Computed properties of LuSc2InN4 (P4/mmm)

This crystal was modelled from YSc2InN4 (P4/mmm; itself made from ScN by substitution) by replacing Y by Lu.

We optimised the atoms and lattice with plane-wave r2SCAN in VASP, keeping the symmetry. We then ran the hybrid HSE06 (VASP) on the result. For comparison we relaxed it with PBEsol (VASP).

Computing times, on virtual CPUs of a shared AMD EPYC server
Method | k-points | One run
r2SCAN (VASP) | 8×8×8 | not given
r2SCAN (GPAW) | 8×8×8 | 4.8 min on 8 CPUs
PBEsol (VASP) | 8×8×8 | not given
mTASK (VASP) | 8×8×8 | not given
HSE06 (VASP) | 8×8×8 | not given
One run is the wall time to compute the 8-atom cell from scratch, at fixed geometry with those k-points, plus any analysis of its bands, orbitals and charges, which differs between methods. HSE06 (VASP) takes its exact exchange from every second k-point along each axis.

For the thermal conductivity, force constants were fitted to randomly displaced supercells, with k-meshes of their own, for the phonons' Boltzmann equation with three-phonon, four-phonon and isotope scattering. The crystal is perfect, ordered and at its 0 K volume, and conduction and scattering by electrons are left out. With PBEsol, half of about 90 measured crystals came within a fifth and nine in ten within a factor of 1.7, not counting the softest and most anharmonic, for which no value is given. A random alloy can conduct several times less than an ordered one, and tens of times less if its masses differ widely.

data_LuSc2InN4
_symmetry_space_group_name_H-M 'P4/mmm'
_symmetry_Int_Tables_number 123
_cell_length_a 4.62
_cell_length_b 4.62
_cell_length_c 4.618
_cell_angle_alpha 90
_cell_angle_beta 90
_cell_angle_gamma 90
loop_
_atom_site_label
_atom_site_fract_x
_atom_site_fract_y
_atom_site_fract_z
N1 0 0.5 0.5
N2 0 0 0
N3 0.5 0.5 0
Sc1 0 0.5 0
Lu1 0 0 0.5
In1 0.5 0.5 0.5

Method | Band gap (eV) | Formation energy (eV/atom) | Volume per atom (Å³) | Mean lattice thermal conductivity at 300 K (W/(m K))
r2SCAN | 0.89 | −1.566 | 12.32 | n/a
HSE06 | 1.43 | n/a | n/a | n/a
PBEsol | 0.44 | −1.438 | 12.08 | 13.1

In r2SCAN the valence edge is mainly N p; the conduction edge is mainly In s and N s.

At 0 K, PBEsol finds no imaginary vibration at the zone centre.